Relaxed structures from a DFT study of Ru on Al's site in AlSb (F-43m)

They can include metastable forms and reference structures, such as a clean host or a free molecule. Learned potentials proposed many of the starting structures, and made any amorphous part.

A periodic cell (Al63RuSb64, atomic moments summing to 0.7 μB), relaxed in r2SCAN+rVV10:
128
Lattice="-12.3163 0 12.3163 0 12.3163 12.3163 -12.3163 12.3163 0" pbc="T T T"
Al -3.053 0.019 3.055
Al -3.068 6.121 3.07
Al -6.145 9.212 3.08
Al -12.303 9.277 3.061
Al -9.184 12.293 3.134
Al -12.3 15.354 3.075
Sb -4.619 4.604 4.619
Sb -7.696 7.684 4.62
Sb -10.762 10.768 4.643
Sb -13.849 13.851 4.634
Al -3.08 9.212 6.145
Al -6.157 0.008 6.159
Al -6.159 6.143 6.157
Al -15.394 9.248 6.156
Al -9.236 9.211 6.172
Al -12.306 12.314 6.171
Al -6.158 12.296 6.158
Al -15.392 15.394 6.165
Al -9.233 15.4 6.169
Al -12.312 18.474 6.166
Sb -7.697 4.604 7.698
Sb -10.779 7.672 7.709
Sb -4.622 7.684 7.694
Sb -13.85 10.772 7.705
Sb -7.701 10.762 7.702
Sb -16.928 13.853 7.704
Sb -10.771 13.859 7.709
Sb -13.855 16.936 7.703
Al -9.247 6.121 9.248
Al -3.077 6.162 9.24
Al -18.477 9.248 9.24
Al -12.316 9.223 9.241
Al -6.171 9.212 9.236
Al -15.389 12.314 9.244
Al -9.24 12.306 9.24
Al -3.134 12.293 9.182
Al -18.469 15.393 9.241
Al -12.312 15.402 9.244
Al -6.169 15.4 9.235
Al -9.262 0.019 9.262
Sb -10.786 4.572 10.787
Sb -13.851 7.679 10.781
Sb -7.708 7.673 10.779
Sb -16.928 10.773 10.783
Sb -10.778 10.763 10.78
Sb -4.641 10.769 10.762
Sb -20 13.85 10.784
Sb -13.851 13.858 10.781
Sb -7.708 13.858 10.773
Sb -16.931 16.936 10.778
Sb -10.777 16.951 10.778
Sb -13.859 20.028 10.773
Ru -12.319 0.108 12.317
Al -12.315 6.13 12.318
Al -15.391 9.223 12.316
Al -9.239 9.222 12.317
Al -21.574 9.28 12.332
Al -3.06 9.278 12.303
Al -18.462 12.314 12.326
Al -12.315 12.309 12.316
Al -6.17 12.311 12.308
Al -21.56 15.353 12.333
Al -15.388 15.402 12.319
Al -9.244 15.401 12.312
Al -3.07 15.351 12.302
Al -18.468 18.473 12.321
Al -12.317 18.494 12.316
Al -6.164 18.473 12.312
Sb -13.845 4.572 13.847
Sb -4.633 13.848 13.85
Sb -16.924 20.039 13.849
Sb -13.762 23.185 13.765
Sb -16.922 7.673 13.854
Sb -10.778 7.679 13.854
Sb -19.99 10.769 13.872
Sb -13.852 10.763 13.854
Sb -7.703 10.77 13.851
Sb -23.07 13.743 13.881
Sb -16.923 13.859 13.86
Sb -10.779 13.857 13.852
Sb -20.016 16.925 13.859
Sb -7.702 16.934 13.854
Sb -13.855 16.951 13.854
Sb -10.773 20.026 13.86
Al -12.315 9.222 15.392
Al -6.154 9.246 15.396
Al -15.392 12.306 15.392
Al -9.243 12.31 15.389
Al -18.464 15.4 15.398
Al -12.32 15.401 15.387
Al -6.164 15.391 15.393
Al -21.548 18.47 15.4
Al -15.392 18.495 15.392
Al -9.24 18.475 15.392
Sb -13.853 7.673 16.924
Sb -16.93 10.762 16.93
Sb -10.781 10.77 16.928
Sb -7.704 13.848 16.928
Sb -13.859 13.858 16.924
Sb -23.09 16.927 16.934
Sb -10.778 16.933 16.93
Sb -16.933 16.955 16.931
Sb -20.013 20.022 16.934
Sb -13.85 20.04 16.923
Sb -16.919 23.106 16.92
Sb -19.989 13.868 16.959
Al -9.236 9.247 18.477
Al -12.325 12.312 18.462
Al -15.399 15.4 18.462
Al -9.238 15.392 18.468
Al -18.472 18.49 18.477
Al -12.32 18.473 18.467
Sb -13.87 10.769 19.991
Sb -10.782 13.849 19.998
Sb -16.96 13.87 19.988
Sb -13.858 16.924 20.015
Sb -20.016 16.956 20.017
Sb -23.097 20.039 20.025
Sb -16.931 20.026 20.019
Sb -20.028 23.105 20.03
Al -12.329 9.278 21.571
Al -12.331 15.354 21.557
Al -21.556 18.496 21.558
Al -15.397 18.468 21.552
Sb -13.879 13.746 23.063
Sb -16.93 16.923 23.093
Sb -20.026 20.041 23.103
Sb -23.187 23.188 23.187

A periodic cell (Al26RuSb27, charge -1), relaxed in r2SCAN+rVV10:
54
Lattice="9.2372 0 -9.2372 0 9.2372 -9.2372 9.2372 9.2372 0" pbc="T T T"
Al 12.227 12.217 -18.402
Al 15.372 15.392 -18.353
Sb 10.568 10.545 -17.161
Sb 16.976 17.013 -17.086
Sb 13.817 13.776 -16.924
Al 9.315 12.208 -15.502
Al 9.244 6.233 -15.43
Al 12.273 9.367 -15.447
Al 15.407 12.318 -15.35
Al 12.334 15.366 -15.383
Sb 10.81 7.748 -13.854
Sb 7.71 10.813 -13.852
Sb 10.792 13.766 -13.913
Sb 13.861 16.949 -13.859
Sb 13.915 10.735 -13.802
Sb 16.964 13.873 -13.839
Al 9.362 15.373 -12.354
Al 6.17 6.17 -12.312
Al 12.352 6.219 -12.287
Al 9.242 9.254 -12.314
Al 12.362 12.316 -12.312
Al 15.575 9.417 -12.14
Sb 10.818 4.626 -10.757
Sb 7.715 7.707 -10.766
Sb 4.626 10.807 -10.767
Sb 10.788 10.797 -10.764
Sb 13.876 13.871 -10.759
Sb 13.952 7.746 -10.722
Sb 7.736 13.958 -10.746
Sb 10.622 17.002 -10.749
Sb 17.278 10.63 -10.442
Al 6.218 3.027 -9.241
Al 9.248 6.148 -9.231
Al 3.048 6.234 -9.243
Al 6.169 9.252 -9.235
Al 12.34 9.267 -9.198
Al 9.271 12.361 -9.205
Sb 7.72 4.623 -7.667
Sb 4.623 7.745 -7.674
Sb 10.793 7.692 -7.681
Sb 7.714 10.794 -7.686
Sb 13.849 10.833 -7.671
Sb 10.804 13.906 -7.678
Al 6.186 0.033 -6.205
Al 3.105 3.152 -6.133
Al 6.188 6.214 -6.131
Al 9.277 9.263 -6.13
Sb 4.645 4.682 -4.595
Sb 10.809 10.829 -4.625
Sb 7.754 7.735 -4.523
Al 3.037 0.026 -3.053
Al 6.176 3.137 -3.06
Al 0.008 3.031 -3.022
Ru 7.835 7.861 -1.397

A periodic cell (Al26RuSb27, charge -1), relaxed in r2SCAN+rVV10:
54
Lattice="9.2372 0 -9.2372 0 9.2372 -9.2372 9.2372 9.2372 0" pbc="T T T"
Al 12.262 12.21 -18.27
Sb 13.942 13.974 -17.166
Sb 10.571 10.451 -16.99
Sb 16.922 16.917 -16.645
Al 15.281 12.41 -15.502
Al 12.392 15.312 -15.507
Al 12.231 9.185 -15.373
Al 9.225 12.16 -15.406
Al 9.282 6.136 -15.207
Al 6.132 9.299 -15.218
Sb 13.755 10.828 -13.977
Sb 10.829 13.769 -14.002
Sb 16.88 13.778 -13.805
Sb 13.783 16.885 -13.807
Sb 10.841 7.652 -13.677
Sb 7.686 10.817 -13.682
Al 15.185 9.22 -12.483
Al 18.435 12.229 -12.261
Al 12.279 12.293 -12.326
Al 15.37 15.365 -12.278
Al 12.376 6.074 -12.157
Al 9.242 9.213 -12.214
Al 6.144 12.402 -12.169
Sb 16.804 10.546 -10.858
Sb 7.775 14.003 -10.779
Sb 10.6 16.91 -10.799
Sb 10.763 4.493 -10.697
Sb 7.682 7.649 -10.723
Sb 13.927 7.678 -10.694
Sb 4.576 10.779 -10.708
Sb 10.78 10.789 -10.7
Sb 13.814 13.817 -10.75
Al 9.238 6.092 -9.208
Al 6.143 9.224 -9.214
Al 12.334 9.209 -9.193
Al 15.383 12.223 -9.234
Al 9.224 12.385 -9.208
Al 12.253 15.425 -9.232
Sb 7.695 4.52 -7.694
Sb 4.589 7.679 -7.681
Sb 10.755 7.675 -7.677
Sb 7.664 10.818 -7.702
Sb 13.846 10.753 -7.624
Sb 10.764 13.89 -7.628
Al 6.138 6.091 -6.184
Al 9.186 9.234 -6.178
Al 3.059 3.078 -6.118
Sb 7.643 7.672 -4.66
Sb 4.615 4.598 -4.574
Sb 10.742 10.75 -4.614
Al 9.297 6.072 -3.267
Al 3.031 0.013 -3.023
Al 7.279 7.317 -0.702
Ru 8.982 9.056 -0.098

A periodic cell (Al26RuSb27, atomic moments summing to 0.7 μB), relaxed in r2SCAN+rVV10:
54
Lattice="9.2372 0 -9.2372 0 9.2372 -9.2372 9.2372 9.2372 0" pbc="T T T"
Sb 16.994 17.021 -17.013
Sb 10.773 10.663 -16.933
Sb 13.858 13.859 -16.95
Al 9.238 6.196 -15.407
Al 9.256 12.283 -15.411
Sb 13.855 10.794 -13.865
Sb 10.771 13.859 -13.858
Sb 16.938 13.854 -13.864
Sb 13.851 16.932 -13.865
Sb 10.776 7.708 -13.845
Sb 7.702 10.793 -13.845
Al 12.298 6.149 -12.307
Al 9.231 9.241 -12.308
Al 12.311 12.316 -12.321
Al 15.395 15.386 -12.318
Sb 10.766 4.587 -10.77
Sb 7.698 7.686 -10.78
Sb 13.837 7.705 -10.786
Sb 16.935 10.644 -10.786
Sb 4.627 10.789 -10.774
Sb 10.767 10.791 -10.776
Sb 7.694 13.881 -10.787
Sb 13.852 13.851 -10.774
Sb 10.697 17.017 -10.725
Ru 9.235 0.049 -9.246
Al 9.234 6.143 -9.242
Al 3.064 6.194 -9.236
Al 15.401 6.193 -9.25
Al 6.167 9.238 -9.246
Al 12.304 9.242 -9.241
Al 3.06 12.28 -9.222
Al 9.234 12.342 -9.243
Al 15.413 12.276 -9.246
Sb 7.708 4.587 -7.708
Sb 4.628 7.708 -7.702
Sb 10.768 7.693 -7.709
Sb 7.702 10.788 -7.712
Sb 13.838 10.788 -7.704
Sb 10.774 13.88 -7.699
Al 6.162 0.045 -6.165
Al 3.076 3.106 -6.163
Al 6.165 6.148 -6.181
Al 12.309 6.15 -6.173
Al 9.236 9.241 -6.173
Al 6.159 12.319 -6.171
Al 3.103 9.233 -6.135
Sb 4.616 4.639 -4.621
Sb 7.689 7.701 -4.643
Sb 10.772 10.79 -4.639
Al 3.071 0.043 -3.079
Al 6.155 3.101 -3.08
Al 9.232 6.189 -3.085
Al 6.123 9.226 -3.12
Al 9.226 12.28 -3.068

A periodic cell (Al26RuSb27, charge +1), relaxed in HSE06:
54
Lattice="9.2372 0 -9.2372 0 9.2372 -9.2372 9.2372 9.2372 0" pbc="T T T"
Sb 10.689 10.702 -17.027
Sb 16.955 16.968 -16.956
Sb 13.842 13.837 -16.93
Sb 10.782 7.713 -13.85
Sb 13.855 10.794 -13.857
Sb 10.782 13.838 -13.87
Sb 13.855 16.909 -13.857
Sb 7.701 10.781 -13.838
Sb 16.929 13.841 -13.844
Al 6.173 6.16 -12.3
Al 9.242 9.239 -12.307
Al 15.401 9.239 -12.309
Al 12.309 12.309 -12.313
Sb 10.779 4.641 -10.78
Sb 7.701 7.711 -10.771
Sb 13.849 7.713 -10.779
Sb 4.64 10.781 -10.776
Sb 10.773 10.783 -10.771
Sb 13.866 13.839 -10.783
Sb 7.707 13.857 -10.771
Sb 10.76 16.967 -10.752
Sb 17.016 10.711 -10.692
Al 6.169 3.077 -9.193
Al 3.1 6.154 -9.199
Al 9.236 6.169 -9.238
Al 6.168 9.242 -9.23
Al 12.305 9.237 -9.239
Al 9.236 12.312 -9.235
Ru 9.23 18.393 -9.244
Sb 7.696 4.642 -7.692
Sb 4.631 7.711 -7.689
Sb 10.769 7.707 -7.698
Sb 7.705 10.781 -7.694
Sb 13.835 10.782 -7.699
Sb 10.769 13.855 -7.702
Al 3.08 3.099 -6.155
Al 9.202 3.07 -6.175
Al 12.302 6.156 -6.173
Al 3.071 9.239 -6.168
Al 9.235 9.237 -6.161
Al 6.163 12.31 -6.163
Al 6.141 0.05 -6.141
Al 0.03 6.155 -6.138
Al 6.153 6.166 -6.143
Sb 4.619 4.625 -4.611
Sb 7.695 7.711 -4.619
Sb 10.777 10.782 -4.635
Al 3.098 0.05 -3.094
Al 0.039 3.075 -3.066
Al 6.164 3.097 -3.077
Al 3.087 6.17 -3.085
Al 9.215 6.151 -3.097
Al 3.066 3.072 -0.042
Al 6.14 6.151 -0.03

A periodic cell (Al26RuSb27, charge -1), relaxed in HSE06:
54
Lattice="9.2372 0 -9.2372 0 9.2372 -9.2372 9.2372 9.2372 0" pbc="T T T"
Al 12.31 12.246 -18.395
Sb 17.098 17.12 -17.101
Sb 13.871 13.892 -16.951
Sb 10.88 10.607 -16.817
Al 9.216 6.242 -15.447
Al 9.316 12.253 -15.391
Al 15.403 12.351 -15.403
Al 12.329 15.403 -15.384
Sb 13.853 10.837 -13.858
Sb 16.953 13.888 -13.867
Sb 13.858 16.979 -13.853
Sb 10.792 7.67 -13.826
Sb 7.712 10.778 -13.846
Sb 10.765 13.895 -13.836
Al 9.245 9.225 -12.306
Al 6.175 12.312 -12.298
Al 12.31 12.351 -12.306
Al 15.387 15.401 -12.323
Sb 16.836 10.568 -10.885
Sb 10.757 4.514 -10.758
Sb 7.71 7.676 -10.762
Sb 13.822 7.666 -10.796
Sb 4.626 10.779 -10.761
Sb 10.773 10.793 -10.771
Sb 7.694 13.897 -10.78
Sb 13.848 13.886 -10.754
Sb 10.61 17.118 -10.615
Al 3.026 6.241 -9.254
Al 15.411 12.234 -9.308
Ru 9.242 0.312 -9.235
Al 9.238 6.094 -9.236
Al 15.447 6.243 -9.216
Al 6.166 9.225 -9.228
Al 12.308 9.223 -9.246
Al 9.235 12.352 -9.238
Sb 7.718 4.515 -7.714
Sb 4.649 7.669 -7.68
Sb 10.765 7.676 -7.709
Sb 7.702 10.793 -7.702
Sb 13.848 10.774 -7.71
Sb 10.778 13.893 -7.694
Al 6.211 0.01 -6.207
Al 6.186 6.079 -6.19
Al 9.227 9.224 -6.166
Al 12.3 12.311 -6.175
Al 3.179 9.187 -6.057
Sb 7.678 7.666 -4.652
Sb 4.617 4.589 -4.618
Sb 10.766 10.774 -4.628
Al 6.049 9.181 -3.188
Al 3.045 6.08 -3.05
Al 9.164 12.237 -3.072
Al 3.029 0.011 -3.025
Al 9.259 6.242 -3.029

A periodic cell (Al26RuSb27, charge -2, net moment 3 μB), relaxed in HSE06:
54
Lattice="9.2372 0 -9.2372 0 9.2372 -9.2372 9.2372 9.2372 0" pbc="T T T"
Al 12.288 12.283 -18.428
Al 15.416 15.419 -18.42
Sb 10.733 10.733 -16.977
Sb 16.963 16.971 -16.962
Sb 13.848 13.848 -16.947
Al 12.288 9.291 -15.425
Al 9.284 12.283 -15.423
Al 15.382 12.321 -15.383
Al 12.321 15.376 -15.389
Al 18.422 15.419 -15.415
Al 15.413 18.433 -15.411
Sb 10.776 7.702 -13.878
Sb 7.691 10.785 -13.869
Sb 13.854 10.763 -13.857
Sb 10.764 13.848 -13.863
Sb 13.857 16.935 -13.854
Sb 16.946 13.849 -13.849
Al 12.309 6.178 -12.307
Al 9.237 9.238 -12.332
Al 15.421 9.291 -12.288
Al 6.17 12.324 -12.305
Al 12.328 12.321 -12.328
Al 18.429 12.285 -12.289
Al 9.292 15.419 -12.295
Al 15.393 15.379 -12.318
Al 12.3 18.432 -12.298
Sb 10.783 4.602 -10.782
Sb 7.699 7.697 -10.775
Sb 13.878 7.702 -10.773
Sb 4.606 10.785 -10.783
Sb 10.776 10.782 -10.775
Sb 13.863 13.85 -10.764
Sb 7.699 13.889 -10.774
Sb 16.975 10.735 -10.737
Sb 10.748 16.972 -10.748
Al 15.423 12.284 -9.281
Al 12.295 15.419 -9.289
Al 9.238 6.134 -9.236
Al 6.143 9.238 -9.236
Al 12.332 9.239 -9.234
Al 9.239 12.339 -9.235
Ru 9.234 18.453 -9.239
Sb 7.691 4.602 -7.69
Sb 4.597 7.701 -7.698
Sb 10.777 7.696 -7.696
Sb 7.7 10.782 -7.696
Sb 13.87 10.785 -7.688
Sb 10.778 13.888 -7.695
Al 6.168 6.178 -6.164
Al 12.308 12.323 -6.165
Al 9.24 9.238 -6.14
Sb 4.62 4.632 -4.617
Sb 7.701 7.703 -4.593
Sb 10.784 10.785 -4.602

A periodic cell (Al26RuSb27, charge -3, net moment 2 μB), relaxed in HSE06:
54
Lattice="9.2372 0 -9.2372 0 9.2372 -9.2372 9.2372 9.2372 0" pbc="T T T"
Al 12.303 12.254 -18.399
Al 15.466 15.472 -18.384
Sb 17.075 17.11 -17.08
Sb 13.866 13.869 -16.96
Sb 10.831 10.71 -16.873
Al 18.383 15.471 -15.467
Al 12.336 9.238 -15.374
Al 9.309 12.255 -15.403
Al 15.377 12.333 -15.381
Al 12.329 15.362 -15.382
Al 15.444 18.399 -15.443
Sb 10.773 7.669 -13.866
Sb 7.688 10.769 -13.864
Sb 13.855 10.767 -13.856
Sb 16.957 13.869 -13.866
Sb 13.857 16.941 -13.855
Sb 10.754 13.868 -13.844
Al 12.289 6.132 -12.288
Al 9.243 9.226 -12.327
Al 15.377 9.245 -12.334
Al 18.394 12.248 -12.303
Al 6.177 12.314 -12.293
Al 12.332 12.333 -12.332
Al 15.385 15.367 -12.327
Al 12.268 18.399 -12.271
Al 9.327 15.471 -12.248
Sb 10.767 4.541 -10.772
Sb 7.701 7.677 -10.771
Sb 13.867 7.672 -10.775
Sb 16.902 10.678 -10.815
Sb 4.605 10.768 -10.784
Sb 10.777 10.788 -10.776
Sb 7.698 13.911 -10.777
Sb 13.847 13.87 -10.752
Sb 10.63 17.108 -10.641
Al 15.412 12.248 -9.319
Al 12.242 15.472 -9.328
Ru 9.254 0.264 -9.223
Al 9.239 6.101 -9.235
Al 6.145 9.227 -9.23
Al 12.33 9.227 -9.241
Al 9.236 12.357 -9.237
Sb 7.701 4.541 -7.705
Sb 4.608 7.669 -7.7
Sb 10.776 7.677 -7.698
Sb 7.697 10.787 -7.696
Sb 13.869 10.771 -7.69
Sb 10.777 13.909 -7.696
Al 6.185 6.132 -6.184
Al 12.298 12.315 -6.178
Al 9.232 9.226 -6.144
Sb 4.618 4.612 -4.617
Sb 7.698 7.672 -4.606
Sb 10.785 10.771 -4.608

A periodic cell (Al26RuSb27, charge -1, net moment 2 μB), relaxed in HSE06:
54
Lattice="9.2372 0 -9.2372 0 9.2372 -9.2372 9.2372 9.2372 0" pbc="T T T"
Al 12.287 12.311 -18.437
Sb 10.736 10.746 -16.964
Sb 17.04 16.911 -17.027
Sb 13.851 13.865 -16.936
Al 15.465 18.46 -15.458
Al 12.292 9.284 -15.414
Al 9.273 12.316 -15.417
Al 15.382 12.323 -15.386
Al 12.327 15.406 -15.386
Sb 10.786 7.698 -13.872
Sb 7.71 10.783 -13.874
Sb 13.853 10.773 -13.858
Sb 10.779 13.865 -13.86
Sb 16.928 13.867 -13.852
Sb 13.856 16.984 -13.856
Al 12.317 6.169 -12.309
Al 9.244 9.235 -12.33
Al 15.413 9.284 -12.302
Al 6.149 12.291 -12.322
Al 12.326 12.323 -12.327
Al 18.442 12.324 -12.297
Al 9.237 15.382 -12.307
Al 15.385 15.41 -12.323
Al 12.25 18.46 -12.25
Sb 10.778 4.624 -10.775
Sb 7.696 7.71 -10.777
Sb 13.879 7.702 -10.781
Sb 4.596 10.782 -10.763
Sb 10.785 10.777 -10.781
Sb 16.967 10.754 -10.759
Sb 7.689 13.831 -10.786
Sb 13.859 13.866 -10.777
Sb 10.673 16.914 -10.682
Al 15.423 12.317 -9.271
Al 9.238 6.162 -9.235
Al 6.141 9.234 -9.229
Al 12.335 9.237 -9.24
Ru 18.465 9.248 -9.244
Al 9.24 12.31 -9.233
Al 6.174 15.386 -9.236
Al 12.301 15.388 -9.235
Sb 7.698 4.623 -7.696
Sb 4.597 7.699 -7.687
Sb 10.781 7.71 -7.694
Sb 7.691 10.777 -7.69
Sb 13.884 10.782 -7.708
Sb 10.792 13.831 -7.682
Al 6.162 6.169 -6.159
Al 9.24 15.382 -6.164
Al 3.093 3.052 -6.146
Al 9.234 9.237 -6.141
Sb 4.62 4.621 -4.616
Sb 7.693 7.702 -4.599
Sb 10.767 10.784 -4.595

A periodic cell (Al26RuSb27, charge -2, net moment 1 μB), relaxed in HSE06:
54
Lattice="9.2372 0 -9.2372 0 9.2372 -9.2372 9.2372 9.2372 0" pbc="T T T"
Al 12.299 12.275 -18.388
Al 15.45 15.439 -18.428
Sb 17.12 17.037 -17.114
Sb 10.833 10.695 -16.858
Sb 13.862 13.883 -16.937
Al 15.483 18.438 -15.477
Al 12.347 9.227 -15.352
Al 9.312 12.28 -15.397
Al 15.379 12.332 -15.381
Al 12.333 15.401 -15.372
Al 18.431 15.436 -15.444
Sb 10.781 7.664 -13.85
Sb 7.707 10.772 -13.864
Sb 13.849 10.783 -13.851
Sb 16.934 13.882 -13.86
Sb 13.853 17.001 -13.851
Sb 10.771 13.883 -13.841
Al 12.291 6.112 -12.288
Al 9.244 9.221 -12.321
Al 6.163 12.288 -12.301
Al 12.323 12.334 -12.32
Al 18.389 12.272 -12.3
Al 9.275 15.436 -12.259
Al 15.373 15.403 -12.329
Al 12.224 18.44 -12.225
Sb 10.76 4.547 -10.762
Sb 7.698 7.686 -10.766
Sb 13.856 7.665 -10.782
Sb 16.889 10.662 -10.831
Sb 4.598 10.771 -10.757
Sb 10.779 10.778 -10.774
Sb 7.686 13.866 -10.78
Sb 13.845 13.883 -10.761
Sb 10.58 17.041 -10.593
Al 15.414 12.265 -9.318
Al 12.25 15.441 -9.272
Ru 9.245 0.241 -9.221
Al 9.233 6.112 -9.231
Al 6.143 9.221 -9.221
Al 12.327 9.219 -9.241
Al 9.235 12.331 -9.233
Sb 7.703 4.547 -7.705
Sb 4.611 7.665 -7.685
Sb 10.769 7.684 -7.697
Sb 7.691 10.78 -7.689
Sb 13.873 10.77 -7.707
Sb 10.783 13.862 -7.681
Al 6.176 6.114 -6.177
Al 12.308 12.285 -6.162
Al 9.223 9.22 -6.142
Sb 4.616 4.592 -4.614
Sb 7.685 7.664 -4.612
Sb 10.759 10.772 -4.599
Al 6.117 9.228 -3.115

A periodic cell (Al26RuSb27, charge +1), relaxed in DD-RSH-CAM:
54
Lattice="9.2372 0 -9.2372 0 9.2372 -9.2372 9.2372 9.2372 0" pbc="T T T"
Sb 10.676 10.69 -17.041
Sb 16.956 16.974 -16.956
Sb 13.845 13.84 -16.939
Al 12.298 9.244 -15.414
Sb 13.854 10.782 -13.856
Sb 10.773 13.841 -13.866
Sb 13.854 16.919 -13.857
Sb 10.783 7.715 -13.849
Sb 7.704 10.787 -13.841
Sb 16.937 13.845 -13.846
Al 6.169 6.155 -12.304
Al 9.239 9.238 -12.307
Al 15.408 9.242 -12.299
Al 12.314 12.312 -12.316
Sb 10.779 4.643 -10.777
Sb 7.7 7.701 -10.775
Sb 13.847 7.714 -10.78
Sb 4.64 10.786 -10.77
Sb 10.777 10.783 -10.777
Sb 13.864 13.843 -10.775
Sb 7.703 13.855 -10.771
Sb 10.76 16.974 -10.751
Sb 17.027 10.705 -10.681
Al 6.175 3.072 -9.194
Al 3.096 6.16 -9.196
Al 9.236 6.167 -9.235
Al 6.17 9.237 -9.233
Al 12.306 9.238 -9.237
Al 9.239 12.311 -9.235
Ru 9.228 18.376 -9.246
Sb 7.697 4.64 -7.691
Sb 4.628 7.715 -7.688
Sb 10.776 7.7 -7.697
Sb 7.697 10.784 -7.695
Sb 13.836 10.785 -7.699
Sb 10.774 13.855 -7.698
Al 3.079 3.094 -6.153
Al 9.209 3.064 -6.183
Al 12.305 6.15 -6.169
Al 9.236 9.236 -6.166
Al 6.158 12.312 -6.158
Al 6.145 0.057 -6.143
Al 0.035 6.16 -6.143
Al 6.155 6.168 -6.146
Sb 4.62 4.626 -4.618
Sb 7.696 7.714 -4.619
Sb 10.773 10.783 -4.632
Al 3.096 0.057 -3.089
Al 0.037 3.072 -3.059
Al 6.16 3.094 -3.079
Al 3.087 6.167 -3.086
Al 9.211 6.156 -3.089
Al 3.057 3.066 -0.036
Al 6.144 6.158 -0.034

A periodic cell (Al26RuSb27, charge -1), relaxed in DD-RSH-CAM:
54
Lattice="9.2372 0 -9.2372 0 9.2372 -9.2372 9.2372 9.2372 0" pbc="T T T"
Al 12.308 12.244 -18.392
Sb 17.101 17.125 -17.105
Sb 13.871 13.893 -16.952
Sb 10.883 10.604 -16.814
Al 9.212 6.244 -15.45
Al 9.319 12.25 -15.393
Al 15.404 12.352 -15.404
Al 12.329 15.403 -15.384
Sb 13.853 10.84 -13.858
Sb 16.955 13.889 -13.867
Sb 13.858 16.98 -13.853
Sb 10.791 7.669 -13.826
Sb 7.712 10.778 -13.848
Sb 10.763 13.896 -13.836
Al 9.245 9.225 -12.307
Al 18.398 12.235 -12.307
Al 6.175 12.312 -12.297
Al 12.309 12.352 -12.305
Al 15.387 15.401 -12.324
Sb 16.832 10.565 -10.889
Sb 10.756 4.511 -10.758
Sb 7.71 7.676 -10.762
Sb 13.823 7.664 -10.796
Sb 4.624 10.779 -10.761
Sb 10.772 10.793 -10.771
Sb 7.694 13.899 -10.781
Sb 13.848 13.887 -10.753
Sb 10.608 17.122 -10.61
Al 3.024 6.242 -9.258
Al 15.413 12.232 -9.311
Ru 9.241 0.323 -9.235
Al 9.238 6.093 -9.236
Al 15.449 6.245 -9.213
Al 6.166 9.225 -9.228
Al 12.309 9.223 -9.246
Al 9.235 12.353 -9.238
Sb 7.718 4.512 -7.715
Sb 4.649 7.667 -7.681
Sb 10.765 7.676 -7.709
Sb 7.702 10.793 -7.702
Sb 13.85 10.774 -7.709
Sb 10.778 13.895 -7.694
Al 6.213 0.007 -6.209
Al 6.187 6.078 -6.191
Al 9.227 9.223 -6.165
Al 12.3 12.311 -6.176
Al 3.183 9.185 -6.054
Sb 7.679 7.665 -4.651
Sb 4.617 4.589 -4.618
Sb 10.766 10.775 -4.626
Al 6.045 9.18 -3.192
Al 3.027 0.007 -3.023
Al 3.044 6.079 -3.05
Al 9.263 6.245 -3.026

A periodic cell (Al26RuSb27, charge -2, net moment 3 μB), relaxed in DD-RSH-CAM:
54
Lattice="9.2372 0 -9.2372 0 9.2372 -9.2372 9.2372 9.2372 0" pbc="T T T"
Al 12.291 12.286 -18.427
Al 15.412 15.415 -18.418
Sb 10.744 10.745 -16.967
Sb 13.848 13.848 -16.946
Sb 16.95 16.96 -16.949
Al 12.291 9.292 -15.421
Al 9.285 12.287 -15.42
Al 15.383 12.32 -15.384
Al 12.32 15.377 -15.39
Al 18.42 15.415 -15.411
Al 15.409 18.432 -15.406
Sb 10.776 7.701 -13.879
Sb 7.691 10.786 -13.869
Sb 13.854 10.764 -13.857
Sb 10.766 13.847 -13.862
Sb 13.857 16.933 -13.854
Sb 16.944 13.849 -13.849
Al 12.309 6.178 -12.307
Al 9.237 9.238 -12.332
Al 15.418 9.293 -12.292
Al 6.17 12.324 -12.305
Al 12.327 12.32 -12.328
Al 18.428 12.289 -12.292
Al 9.294 15.415 -12.299
Al 15.394 15.379 -12.317
Al 12.305 18.432 -12.302
Sb 10.784 4.601 -10.783
Sb 7.7 7.698 -10.774
Sb 13.878 7.702 -10.773
Sb 4.606 10.786 -10.783
Sb 10.776 10.781 -10.774
Sb 13.863 13.849 -10.766
Sb 7.699 13.89 -10.775
Sb 10.761 16.961 -10.761
Sb 16.964 10.748 -10.748
Al 15.419 12.288 -9.282
Al 12.299 15.415 -9.29
Al 9.238 6.133 -9.236
Al 6.143 9.238 -9.236
Al 12.333 9.238 -9.234
Al 9.239 12.339 -9.235
Ru 9.234 18.451 -9.239
Sb 7.691 4.601 -7.69
Sb 4.597 7.7 -7.698
Sb 10.777 7.697 -7.697
Sb 7.7 10.781 -7.697
Sb 13.87 10.786 -7.688
Sb 10.779 13.889 -7.695
Al 6.168 6.178 -6.164
Al 12.308 12.323 -6.164
Al 9.24 9.238 -6.14
Sb 4.62 4.633 -4.617
Sb 7.7 7.703 -4.593
Sb 10.785 10.785 -4.602
